Relaxed structures: Ga2NP

Films of Ga2NP with (110) faces were cut to different thicknesses. Each has the bulk's composition, and bare surfaces. Indices refer to the conventional cell of the ordered crystal (Pmc21). The in-plane lattice was held at the bulk's, and all atoms relaxed.

Ga2NP (Pmc21), relaxed in r2SCAN+D3(BJ)-ATM:
{"group": "Pmc2_1", "cell": {"a": 3.501, "b": 6.071, "c": 5.742}, "sites": [["Ga", "2a", 0, 0.3632, 0.9683], ["Ga", "2b", 0.5, 0.2042, 0.5304], ["N", "2a", 0, 0.348, 0.6249], ["P", "2b", 0.5, 0.1706, 0.1264]]}

The (110) surface of Ga2NP (Pmc21), 6.1 Å film, relaxed in HSE06:
16
Lattice="5.7566 0 0 0 7.0397 0 0 0 17.2826" pbc="T T F"
P 3.558 1.801 6.166
Ga 5.659 2.039 6.943
N 3.683 5.224 6.976
Ga 5.501 5.119 7.127
Ga 2.761 3.619 7.423
Ga 3.161 6.95 7.536
P 0.814 0.048 7.566
N 0.768 3.587 7.639
N 3.646 6.964 9.644
P 3.692 3.463 9.716
Ga 0.283 3.601 9.747
Ga 5.639 6.932 9.86
Ga 2.622 5.433 10.156
Ga 2.78 1.472 10.34
N 0.805 5.327 10.307
P 0.68 1.71 11.116

The (110) surface of Ga2NP (Pmc21), 6.1 Å film, relaxed in PBEsol:
16
Lattice="5.7455 0 0 0 7.0193 0 0 0 17.2826" pbc="T T F"
P 3.537 1.792 6.163
Ga 5.638 2.031 6.942
N 3.673 5.208 6.973
Ga 5.493 5.108 7.141
Ga 2.761 3.597 7.44
P 0.82 0.054 7.571
Ga 3.162 6.937 7.552
N 0.771 3.572 7.652
N 3.644 6.948 9.631
P 3.692 3.448 9.712
Ga 0.289 3.583 9.731
Ga 5.634 6.923 9.843
Ga 2.62 5.413 10.142
Ga 2.765 1.47 10.341
N 0.801 5.313 10.309
P 0.665 1.71 11.119

The (110) surface of Ga2NP (Pmc21), 6.1 Å film, relaxed in r2SCAN:
16
Lattice="5.7569 0 0 0 7.029 0 0 0 17.2826" pbc="T T F"
P 3.56 1.802 6.176
Ga 5.661 2.035 6.939
N 3.683 5.216 6.977
Ga 5.503 5.112 7.12
Ga 2.764 3.61 7.434
Ga 3.153 6.942 7.535
P 0.813 0.047 7.558
N 0.769 3.581 7.645
N 3.648 6.954 9.638
P 3.692 3.459 9.724
Ga 0.274 3.593 9.747
Ga 5.642 6.925 9.849
Ga 2.624 5.423 10.163
Ga 2.782 1.471 10.343
N 0.805 5.319 10.306
P 0.682 1.705 11.107

The (110) surface of Ga2NP (Pmc21), 6.1 Å film, relaxed in r2SCAN+D3(BJ)-ATM:
16
Lattice="5.7417 0 0 0 7.0078 0 0 0 17.2826" pbc="T T F"
P 3.548 1.795 6.171
Ga 5.644 2.029 6.939
N 3.673 5.201 6.973
Ga 5.49 5.099 7.121
Ga 2.757 3.598 7.433
Ga 3.147 6.924 7.538
P 0.813 0.05 7.566
N 0.768 3.57 7.649
N 3.639 6.933 9.634
P 3.683 3.446 9.716
Ga 0.276 3.58 9.744
Ga 5.628 6.906 9.85
Ga 2.619 5.405 10.161
Ga 2.773 1.467 10.343
N 0.802 5.302 10.31
P 0.677 1.7 11.112

The (110) surface of Ga2NP (Pmc21), 9.1 Å film, relaxed in HSE06:
24
Lattice="5.7566 0 0 0 7.0397 0 0 0 20.3199" pbc="T T F"
P 3.539 1.768 6.202
N 3.637 5.273 6.943
Ga 5.612 2.052 7.022
Ga 5.448 5.153 7.002
Ga 2.743 3.647 7.382
P 0.81 0.018 7.574
N 0.737 3.66 7.611
Ga 3.16 6.962 7.694
P 3.637 3.498 9.594
Ga 0.229 3.735 9.621
N 3.66 6.972 9.704
Ga 5.642 6.876 9.78
Ga 2.764 5.431 10.54
N 0.782 5.335 10.616
Ga 3.108 1.533 10.699
P 0.759 1.769 10.726
Ga 0.282 5.345 12.626
N 3.615 1.608 12.709
P 3.688 5.25 12.746
Ga 5.622 1.62 12.938
Ga 2.57 0.114 13.318
Ga 2.734 3.216 13.298
N 0.759 7.034 13.377
P 0.661 3.499 14.118

The (110) surface of Ga2NP (Pmc21), 9.1 Å film, relaxed in PBEsol:
24
Lattice="5.7455 0 0 0 7.0193 0 0 0 20.3199" pbc="T T F"
P 3.521 1.754 6.201
N 3.623 5.26 6.943
Ga 5.588 2.046 7.033
Ga 5.439 5.146 7.016
Ga 2.74 3.627 7.389
P 0.815 0.026 7.584
N 0.742 3.649 7.617
Ga 3.157 6.949 7.708
P 3.633 3.485 9.588
Ga 0.23 3.721 9.617
N 3.656 6.952 9.705
Ga 5.637 6.862 9.779
Ga 2.764 5.41 10.541
N 0.784 5.319 10.615
Ga 3.103 1.531 10.703
P 0.76 1.767 10.732
Ga 0.284 5.322 12.612
N 3.615 1.603 12.703
P 3.688 5.226 12.736
Ga 5.612 1.625 12.931
Ga 2.567 0.106 13.304
Ga 2.715 3.206 13.287
N 0.751 7.012 13.376
P 0.649 3.498 14.119

The (110) surface of Ga2NP (Pmc21), 9.1 Å film, relaxed in r2SCAN:
24
Lattice="5.7569 0 0 0 7.029 0 0 0 20.3199" pbc="T T F"
P 3.544 1.767 6.207
N 3.64 5.266 6.947
Ga 5.616 2.046 7.017
Ga 5.453 5.147 6.998
Ga 2.748 3.637 7.39
P 0.811 0.017 7.576
N 0.74 3.652 7.614
Ga 3.154 6.955 7.692
P 3.634 3.494 9.597
Ga 0.219 3.726 9.622
N 3.658 6.963 9.704
Ga 5.642 6.869 9.778
Ga 2.764 5.42 10.542
N 0.78 5.326 10.616
Ga 3.097 1.533 10.698
P 0.756 1.766 10.723
Ga 0.275 5.334 12.628
N 3.619 1.607 12.706
P 3.69 5.242 12.744
Ga 5.626 1.622 12.93
Ga 2.575 0.112 13.322
Ga 2.738 3.214 13.303
N 0.761 7.023 13.373
P 0.665 3.492 14.113

The (110) surface of Ga2NP (Pmc21), 9.1 Å film, relaxed in r2SCAN+D3(BJ)-ATM:
24
Lattice="5.7417 0 0 0 7.0078 0 0 0 20.3199" pbc="T T F"
P 3.532 1.761 6.208
N 3.628 5.251 6.949
Ga 5.599 2.039 7.023
Ga 5.44 5.134 7.002
Ga 2.74 3.625 7.394
P 0.81 0.019 7.586
N 0.739 3.641 7.62
Ga 3.147 6.937 7.698
P 3.626 3.482 9.596
Ga 0.219 3.714 9.622
N 3.649 6.942 9.703
Ga 5.627 6.849 9.781
Ga 2.757 5.403 10.539
N 0.778 5.309 10.617
Ga 3.09 1.529 10.698
P 0.755 1.762 10.724
Ga 0.276 5.315 12.622
N 3.61 1.602 12.7
P 3.681 5.224 12.734
Ga 5.611 1.619 12.926
Ga 2.569 0.109 13.318
Ga 2.728 3.204 13.297
N 0.757 7 13.371
P 0.661 3.483 14.112

The (110) surface of Ga2NP (Pmc21), 12.1 Å film, relaxed in HSE06:
32
Lattice="5.7566 0 0 0 7.0397 0 0 0 23.3571" pbc="T T F"
P 3.517 1.79 6.19
Ga 5.585 2.075 7.024
Ga 5.426 5.153 7.023
N 3.616 5.285 6.981
Ga 2.727 3.649 7.406
P 0.798 0.032 7.514
N 0.717 3.666 7.658
Ga 3.144 6.994 7.702
P 3.618 3.484 9.611
Ga 0.197 3.75 9.667
Ga 5.619 6.9 9.706
N 3.648 7.013 9.704
Ga 2.761 5.449 10.504
N 0.773 5.397 10.594
P 0.78 1.73 10.707
Ga 3.126 1.55 10.81
Ga 0.248 5.473 12.547
P 3.658 5.293 12.65
N 3.651 1.626 12.763
Ga 5.639 1.574 12.853
N 0.769 0.01 13.653
Ga 2.741 0.123 13.651
Ga 3.076 3.273 13.691
P 0.739 3.539 13.747
Ga 0.266 0.029 15.655
N 3.596 3.357 15.699
P 3.677 6.991 15.843
Ga 5.605 3.374 15.952
Ga 2.548 1.87 16.334
Ga 2.707 4.949 16.333
N 0.738 1.738 16.376
P 0.639 5.233 17.167

The (110) surface of Ga2NP (Pmc21), 12.1 Å film, relaxed in PBEsol:
32
Lattice="5.7455 0 0 0 7.0193 0 0 0 23.3571" pbc="T T F"
P 3.497 1.778 6.191
Ga 5.558 2.072 7.04
Ga 5.415 5.145 7.044
N 3.601 5.271 6.991
Ga 2.721 3.628 7.42
P 0.803 0.042 7.518
N 0.721 3.656 7.674
Ga 3.139 6.983 7.719
P 3.613 3.468 9.613
Ga 0.197 3.738 9.672
Ga 5.614 6.887 9.701
N 3.643 6.995 9.707
Ga 2.761 5.429 10.505
N 0.776 5.385 10.592
P 0.783 1.727 10.714
Ga 3.122 1.546 10.819
Ga 0.249 5.457 12.538
P 3.656 5.275 12.643
N 3.649 1.618 12.765
Ga 5.633 1.574 12.853
N 0.77 0.007 13.65
Ga 2.742 0.116 13.656
Ga 3.069 3.265 13.685
P 0.74 3.535 13.744
Ga 0.267 0.02 15.638
N 3.594 3.347 15.683
P 3.676 6.96 15.84
Ga 5.594 3.375 15.938
Ga 2.543 1.858 16.313
Ga 2.685 4.931 16.317
N 0.728 1.731 16.367
P 0.624 5.225 17.166

The (110) surface of Ga2NP (Pmc21), 12.1 Å film, relaxed in r2SCAN:
32
Lattice="5.7569 0 0 0 7.029 0 0 0 23.3571" pbc="T T F"
P 3.523 1.787 6.195
Ga 5.59 2.067 7.019
Ga 5.433 5.145 7.021
N 3.62 5.275 6.987
Ga 2.733 3.637 7.416
P 0.801 0.03 7.516
N 0.722 3.656 7.664
Ga 3.139 6.984 7.701
P 3.615 3.478 9.616
Ga 0.188 3.737 9.669
Ga 5.62 6.89 9.703
N 3.647 7.002 9.702
Ga 2.76 5.437 10.507
N 0.77 5.386 10.594
P 0.777 1.723 10.709
Ga 3.116 1.549 10.81
Ga 0.238 5.464 12.547
P 3.656 5.289 12.648
N 3.649 1.627 12.763
Ga 5.639 1.576 12.85
N 0.768 0.01 13.655
Ga 2.741 0.122 13.654
Ga 3.067 3.275 13.688
P 0.737 3.535 13.741
Ga 0.261 0.028 15.657
N 3.6 3.356 15.694
P 3.679 6.982 15.841
Ga 5.611 3.376 15.942
Ga 2.554 1.867 16.336
Ga 2.712 4.946 16.338
N 0.742 1.738 16.37
P 0.645 5.225 17.162

The (110) surface of Ga2NP (Pmc21), 12.1 Å film, relaxed in r2SCAN+D3(BJ)-ATM:
32
Lattice="5.7417 0 0 0 7.0078 0 0 0 23.3571" pbc="T T F"
P 3.51 1.781 6.201
Ga 5.573 2.061 7.029
Ga 5.419 5.131 7.03
N 3.608 5.26 6.994
Ga 2.725 3.624 7.425
P 0.8 0.033 7.528
N 0.72 3.645 7.675
Ga 3.132 6.967 7.711
P 3.606 3.466 9.62
Ga 0.189 3.726 9.675
Ga 5.605 6.871 9.708
N 3.637 6.982 9.706
Ga 2.753 5.42 10.509
N 0.769 5.37 10.597
P 0.777 1.719 10.713
Ga 3.109 1.544 10.814
Ga 0.238 5.447 12.544
P 3.648 5.272 12.644
N 3.64 1.621 12.76
Ga 5.624 1.571 12.848
Ga 2.735 0.12 13.649
N 0.766 0.009 13.651
Ga 3.06 3.265 13.683
P 0.736 3.525 13.737
Ga 0.261 0.025 15.646
N 3.591 3.346 15.682
P 3.671 6.959 15.829
Ga 5.595 3.367 15.932
Ga 2.548 1.86 16.327
Ga 2.702 4.93 16.328
N 0.738 1.731 16.363
P 0.64 5.21 17.157

The (110) surface of Ga2NP (Pmc21), 15.2 Å film, relaxed in HSE06:
40
Lattice="5.7566 0 0 0 7.0397 0 0 0 26.3944" pbc="T T F"
P 3.508 1.793 6.19
Ga 5.572 2.081 7.033
Ga 5.412 5.163 7.012
N 3.602 5.298 6.973
Ga 2.714 3.66 7.394
P 0.786 0.035 7.522
N 0.705 3.68 7.652
Ga 3.133 7.002 7.71
P 3.606 3.499 9.593
Ga 0.184 3.772 9.662
Ga 5.604 6.897 9.713
N 3.635 7.024 9.717
Ga 2.755 5.451 10.514
N 0.762 5.404 10.627
P 0.777 1.744 10.666
Ga 3.119 1.58 10.813
Ga 0.222 5.489 12.584
P 3.644 5.278 12.656
Ga 5.619 1.599 12.785
N 3.644 1.666 12.76
N 0.766 0.073 13.634
Ga 2.74 0.14 13.609
P 0.766 3.5 13.738
Ga 3.1 3.29 13.81
Ga 0.241 0.159 15.581
P 3.655 7.035 15.728
N 3.641 3.374 15.767
Ga 5.633 3.328 15.88
N 0.757 1.755 16.677
Ga 2.726 1.882 16.682
Ga 3.062 5.007 16.732
P 0.728 5.28 16.801
Ga 0.254 1.777 18.685
N 3.584 5.099 18.742
P 3.664 1.705 18.873
Ga 5.593 5.119 19.001
N 0.724 3.481 19.421
Ga 2.534 3.616 19.382
Ga 2.694 6.698 19.362
P 0.629 6.985 20.204

The (110) surface of Ga2NP (Pmc21), 15.2 Å film, relaxed in PBEsol:
40
Lattice="5.7455 0 0 0 7.0193 0 0 0 26.3944" pbc="T T F"
P 3.488 1.782 6.195
Ga 5.4 5.158 7.035
N 3.585 5.287 6.985
Ga 5.544 2.081 7.055
Ga 2.707 3.641 7.408
P 0.789 0.046 7.531
N 0.708 3.672 7.671
Ga 3.127 6.992 7.731
P 3.601 3.486 9.596
Ga 0.182 3.764 9.67
Ga 5.599 6.884 9.714
N 3.63 7.007 9.726
Ga 2.754 5.431 10.52
N 0.765 5.394 10.633
P 0.78 1.745 10.672
Ga 3.115 1.58 10.824
Ga 0.223 5.475 12.583
P 3.641 5.257 12.656
Ga 5.613 1.601 12.784
N 3.641 1.661 12.765
N 0.769 0.073 13.63
Ga 2.741 0.133 13.61
P 0.768 3.496 13.738
Ga 3.095 3.279 13.811
Ga 0.242 0.154 15.57
P 3.653 7.008 15.723
N 3.638 3.359 15.761
Ga 5.627 3.323 15.875
N 0.757 1.747 16.668
Ga 2.726 1.869 16.68
Ga 3.055 4.99 16.724
P 0.728 5.267 16.798
Ga 0.254 1.761 18.663
N 3.581 5.081 18.723
P 3.662 1.688 18.863
Ga 5.58 5.112 18.986
Ga 2.671 6.673 19.339
N 0.713 3.467 19.41
Ga 2.528 3.596 19.36
P 0.615 6.971 20.199

The (110) surface of Ga2NP (Pmc21), 15.2 Å film, relaxed in r2SCAN:
40
Lattice="5.7569 0 0 0 7.029 0 0 0 26.3944" pbc="T T F"
P 3.515 1.789 6.196
Ga 5.578 2.072 7.029
Ga 5.42 5.154 7.01
N 3.608 5.287 6.979
Ga 2.721 3.647 7.403
P 0.789 0.032 7.526
N 0.71 3.669 7.658
Ga 3.129 6.991 7.709
P 3.604 3.492 9.598
Ga 0.175 3.758 9.665
Ga 5.606 6.887 9.712
N 3.635 7.011 9.717
Ga 2.755 5.437 10.519
N 0.761 5.392 10.629
P 0.775 1.737 10.669
Ga 3.111 1.578 10.813
Ga 0.214 5.476 12.586
P 3.641 5.272 12.657
Ga 5.619 1.599 12.783
N 3.643 1.665 12.76
N 0.764 0.071 13.634
Ga 2.74 0.138 13.611
P 0.763 3.493 13.738
Ga 3.092 3.289 13.808
Ga 0.232 0.158 15.581
P 3.653 7.028 15.725
N 3.639 3.374 15.766
Ga 5.634 3.329 15.876
N 0.757 1.755 16.677
Ga 2.728 1.879 16.683
Ga 3.054 5.007 16.73
P 0.726 5.273 16.796
Ga 0.25 1.775 18.686
N 3.589 5.097 18.736
P 3.667 1.705 18.869
Ga 5.6 5.119 18.991
N 0.729 3.479 19.415
Ga 2.541 3.611 19.384
Ga 2.7 6.693 19.366
P 0.636 6.976 20.199

The (110) surface of Ga2NP (Pmc21), 15.2 Å film, relaxed in r2SCAN+D3(BJ)-ATM:
40
Lattice="5.7417 0 0 0 7.0078 0 0 0 26.3944" pbc="T T F"
P 3.502 1.783 6.206
Ga 5.561 2.066 7.043
Ga 5.406 5.14 7.023
N 3.595 5.271 6.99
Ga 2.713 3.634 7.417
P 0.788 0.033 7.542
N 0.709 3.658 7.674
Ga 3.121 6.972 7.724
P 3.596 3.48 9.607
Ga 0.176 3.747 9.674
Ga 5.591 6.867 9.722
N 3.625 6.991 9.726
Ga 2.747 5.419 10.525
N 0.759 5.376 10.637
P 0.775 1.733 10.676
Ga 3.103 1.573 10.821
Ga 0.214 5.46 12.588
P 3.633 5.255 12.657
Ga 5.604 1.595 12.784
N 3.633 1.66 12.762
N 0.763 0.071 13.633
Ga 2.733 0.136 13.61
P 0.763 3.484 13.737
Ga 3.085 3.279 13.806
Ga 0.232 0.158 15.573
P 3.645 7.006 15.718
N 3.63 3.363 15.758
Ga 5.618 3.32 15.869
N 0.755 1.748 16.669
Ga 2.721 1.873 16.673
Ga 3.047 4.992 16.72
P 0.725 5.259 16.788
Ga 0.25 1.767 18.67
N 3.579 5.081 18.721
P 3.659 1.698 18.852
Ga 5.583 5.105 18.978
N 0.725 3.468 19.404
Ga 2.535 3.599 19.371
Ga 2.69 6.673 19.351
P 0.631 6.956 20.188
